Relaxed structures: LuB2

In LuB2, every Lu atom was replaced by Sc or Y. Each began in the structure of LuB2, and the atoms and the lattice relaxed within its symmetry.

LuB2 (P6/mmm), relaxed in PBE+SOC (VASP):
{"group": "P6/mmm", "cell": {"a": 3.238, "c": 3.701}, "sites": [["B", "2d", "1/3", "2/3", 0.5], ["Lu", "1a", 0, 0, 0]]}

ScB2 (P6/mmm), relaxed in PBE+SOC (VASP):
{"group": "P6/mmm", "cell": {"a": 3.145, "c": 3.527}, "sites": [["B", "2d", "1/3", "2/3", 0.5], ["Sc", "1a", 0, 0, 0]]}

YB2 (P6/mmm), relaxed in PBE+SOC (VASP):
{"group": "P6/mmm", "cell": {"a": 3.295, "c": 3.855}, "sites": [["B", "2d", "1/3", "2/3", 0.5], ["Y", "1a", 0, 0, 0]]}

YB2 (P6/mmm), held on the lattice of LuB2, relaxed in PBEsol (our DFT code):
{"group": "P6/mmm", "cell": {"a": 3.212, "c": 3.647}, "sites": [["B", "2d", "1/3", "2/3", 0.5], ["Y", "1a", 0, 0, 0]]}

YB2 (P6/mmm), held on the lattice of LuB2, relaxed in PBE+SOC (VASP):
{"group": "P6/mmm", "cell": {"a": 3.238, "c": 3.701}, "sites": [["B", "2d", "1/3", "2/3", 0.5], ["Y", "1a", 0, 0, 0]]}

YB2 (P6/mmm), held on the lattice of LuB2, relaxed in r2SCAN (our DFT code):
{"group": "P6/mmm", "cell": {"a": 3.231, "c": 3.687}, "sites": [["B", "2d", "1/3", "2/3", 0.5], ["Y", "1a", 0, 0, 0]]}

YB2 (P6/mmm), held on the lattice of LuB2, relaxed in PBE (CP2K):
{"group": "P6/mmm", "cell": {"a": 3.235, "c": 3.7}, "sites": [["B", "2d", "1/3", "2/3", 0.5], ["Y", "1a", 0, 0, 0]]}
